Crystal record: BaSrCuO2Br (R-3m)

This crystal was modelled from Ba2CuO2Br (R-3m) by making a 2 + 2 superlattice of Ba and Sr (0001) planes.

Method
The geometry is from LDA (Quantum ESPRESSO, 45 Ry cutoff) under symmetry constraints. Single-point runs followed with PBE+D3(BJ) (VASP). Values from the machine-learned potential MACE-MPA-0+D3(BJ) follow a separate relaxation.

Computing times, on virtual CPUs of a shared server
Method | k-points | One run
LDA (Quantum ESPRESSO) | 6×6×6 | 3.3 min on 8 CPUs
PBE+D3(BJ) (VASP) | 6×6×6 | not given
MACE-MPA-0+D3(BJ) | n/a | under 1 s on 1 CPU
One run is the wall time to compute the 12-atom cell from scratch, at fixed geometry with those k-points, plus any analysis of its bands, orbitals and charges, which differs between methods.

The formation energy's elemental references include the Br2 molecule.

Properties
Property | Method and value
Band gap (eV) | LDA gives 2.39, PBE+D3(BJ) gives 2.43
Formation energy (eV/atom) | LDA gives −2.302, MACE-MPA-0+D3(BJ) gives −2.220
Volume per atom (Å³) | LDA gives 22.72, MACE-MPA-0+D3(BJ) gives 24.21
Bulk modulus (GPa) | MACE-MPA-0+D3(BJ) gives 44
Harmonic-mean electron mass (m_e) | PBE+D3(BJ) gives 1.014

In LDA the valence edge is mainly Cu d and O p.

Stability
At 0 K, MACE-MPA-0+D3(BJ) finds no imaginary vibration in a supercell of 48 atoms.

Structure
The crystal is trigonal (R-3m). Its primitive cell in POSCAR format:
BaSrCuO2Br
1.0
4.0883 0 0
-2.0442 3.5406 0
0 -2.3604 18.8321
O Cu Br Sr Ba
4 2 2 2 2
Direct
0.7854 0.5708 0.3562
0.2773 0.5546 0.8318
0.7227 0.4454 0.1682
0.2146 0.4292 0.6438
0.7541 0.5082 0.2622
0.2459 0.4918 0.7378
0 0 0
0.5 0 0.5
0.1285 0.257 0.3855
0.8715 0.743 0.6145
0.6245 0.249 0.8735
0.3755 0.751 0.1265